Crystal record: Pd3AuInSn (P3m1)

The starting structure is that of Pd3AuSn2 (P-3m1), with 1/2 of the Sn replaced by In in one ordered arrangement.

The geometry is from PBE (VASP, 500 eV cutoff) under symmetry constraints. Values from the machine-learned potential MACE-MPA-0 follow a separate relaxation.

Computing times, on virtual CPUs of a shared server
Method | k-points | One run
PBE (VASP) | 9×9×6 | 94 s on 1 CPU
LAK (VASP) | 9×9×6 | 4.4 min on 1 CPU
MACE-MPA-0 | n/a | under 1 s on 1 CPU
One run is the wall time to compute the 6-atom cell from scratch, at fixed geometry with those k-points, plus any analysis of its bands, orbitals and charges, which differs between methods.

The plasma energy is the unscreened one, from the bands' slopes on the Fermi surface, which was sampled on a fine grid of its own, and not on the k-mesh. It is not the plasmon's energy, which is shifted by transitions between bands. Among metals that have been measured, Drude fits to optical data mostly come within 10% of such values for simple and noble metals. They are up to about 40% lower for transition metals and their compounds, and lower still for strongly correlated ones. The mean over directions is a root mean square. Spin-orbit coupling can matter with Au: in tests on metals with 5d elements, it lowered the plasma energy by 5% typically and 17% at most. The product ρλ of resistivity and mean free path follows from the Fermi surface alone, which was sampled on a fine grid of its own, and not on the k-mesh. It assumes one mean free path λ for all electrons, and gives neither ρ nor λ by itself. The smaller it is, the less resistivity a thin film's or wire's surfaces add. As a guide to real films it is rough: among metals that have been measured, fits to resistivity against thickness match it for some, and are larger for most, at times tenfold. The mean over directions is a harmonic one. Spin-orbit coupling can matter with Au: in tests on W and Pt, it raised ρλ by 10 to 25%.

{"space_group": "P3m1 (No. 156)", "abc_angstrom": [4.619, 4.619, 5.719], "angles": [90, 90, 120], "sites": [["Pd", "1b", 0.3333, 0.6667, 0.7193], ["Pd", "1c", 0.6667, 0.3333, 0.2853], ["Pd", "1a", 0, 0, 0.9943], ["In", "1b", 0.3333, 0.6667, 0.2142], ["Sn", "1c", 0.6667, 0.3333, 0.7936], ["Au", "1a", 0, 0, 0.4934]]}

At 0 K, MACE-MPA-0 finds almost no stiffness against one strain.

Formation energy (eV/atom): PBE gives −0.426, MACE-MPA-0 gives −0.441
Volume per atom (Å³): PBE gives 17.62, MACE-MPA-0 gives 17.66
Drude plasma energy (mean over directions), in eV: PBE gives 6.50
Resistivity times mean free path, ρλ (mean over directions), in 10⁻¹⁶ Ω m²: PBE gives 9.8

It has no band gap in PBE.